In2Bi2Te5 (P-3m1)

This crystal was built from In2Bi2Se5 (P-3m1) by replacing Se by Te.

Method
Our DFT code relaxed the cell in r2SCAN+D3(BJ), with our DFT code's soft PAW datasets, plane waves to 500 eV, Gaussian smearing of 0.1 eV. A copy was also relaxed with the hybrid HSE06+D3(BJ) (VASP), rVV10 (our DFT code) and SCAN+rVV10 (VASP).

Computing times, on virtual CPUs of a shared AMD EPYC server
Method | k-points | One run
r2SCAN+D3(BJ) (our DFT code) | 8×8×2 | 50 s on 1 CPU
r2SCAN+D3(BJ) (VASP) | 8×8×2 | not given
rVV10 (our DFT code) | 8×8×2 | 39 s on 1 CPU
r2SCAN+D4 (our DFT code) | 8×8×2 | 34 s on 1 CPU
SCAN+rVV10 (VASP) | 8×8×2 | not given
HSE06+D3(BJ) (VASP) | 8×8×2 | not given
One run is the wall time to compute the 9-atom cell from scratch, at fixed geometry with those k-points, plus any analysis of its bands, orbitals and charges, which differs between methods. HSE06+D3(BJ) (VASP) takes its exact exchange from every second k-point along each axis.

HSE06+D3(BJ) (VASP): In tests on layered crystals, this functional made a layer's own lattice about 1% too small, and put the layers about 3% too close. HSE06+D3(BJ) tends to make a metal's bands too wide and its moments too large, so a GGA is often nearer to measurement. SCAN+rVV10 is the meta-GGA SCAN with nonlocal correlation for dispersion forces. The density of states is a broadened average over interpolated bands, and can be 20% or more from the value at the Fermi level itself.

Properties
Formation energy (eV/atom): r2SCAN+D3(BJ) gives −0.315, HSE06+D3(BJ) gives −0.292, rVV10 gives −0.248, SCAN+rVV10 gives −0.218
Volume per atom (Å³): r2SCAN+D3(BJ) gives 32.49, HSE06+D3(BJ) gives 30.33, rVV10 gives 34.21, SCAN+rVV10 gives 31.87
Bulk modulus (GPa): rVV10 gives 37
Density of states at E_F (states/eV per atom): r2SCAN+D3(BJ) gives 0.34, HSE06+D3(BJ) gives 0.28, rVV10 gives 0.40, SCAN+rVV10 gives 0.36
Shear modulus (GPa): rVV10 gives 13
Highest phonon at Γ (cm⁻¹): rVV10 gives 124

It has no band gap in r2SCAN+D3(BJ), and the states at the Fermi level are mainly Te p and In s. It has none in HSE06+D3(BJ) either.

Stability
At 0 K, rVV10 finds no imaginary vibration at the zone centre.

Structure
{"space_group": "P-3m1 (No. 164)", "abc_angstrom": [4.392, 4.392, 17.498], "angles": [90, 90, 120], "sites": [["Te", "1a", 0, 0, 0], ["Te", "2d", 0.3333, 0.6667, 0.4184], ["Te", "2d", 0.6667, 0.3333, 0.2024], ["In", "2d", 0.3333, 0.6667, 0.1008], ["Bi", "2c", 0, 0, 0.321]]}